Relaxed structures: Y3ScIn4Al4N12

In Y3ScIn4Al4N12, every Al atom was replaced by B or Ga. Each began in the structure of Y3ScIn4Al4N12, and the atoms and the lattice relaxed within its symmetry.

Y3ScIn4Ga4N12 (P3m1), held on the lattice of Y3ScIn4Al4N12, relaxed in PBEsol:
{"group": "P3m1", "cell": {"a": 6.414, "c": 7.741}, "sites": [["Ga", "1c", "2/3", "1/3", 0.9933], ["Ga", "3d", 0.1642, 0.3284, 0.0026], ["In", "1b", "1/3", "2/3", 0.6745], ["In", "3d", 0.332, 0.166, 0.6724], ["N", "1a", 0, 0, 0.8509], ["N", "1b", "1/3", "2/3", 0.1463], ["N", "1c", "2/3", "1/3", 0.5036], ["N", "3d", 0.1628, 0.3255, 0.4984], ["N", "3d", 0.3204, 0.1602, 0.1516], ["N", "3d", 0.5005, 0.0011, 0.8534], ["Sc", "1a", 0, 0, 0.3283], ["Y", "3d", 0.5002, 0.0004, 0.3226]]}
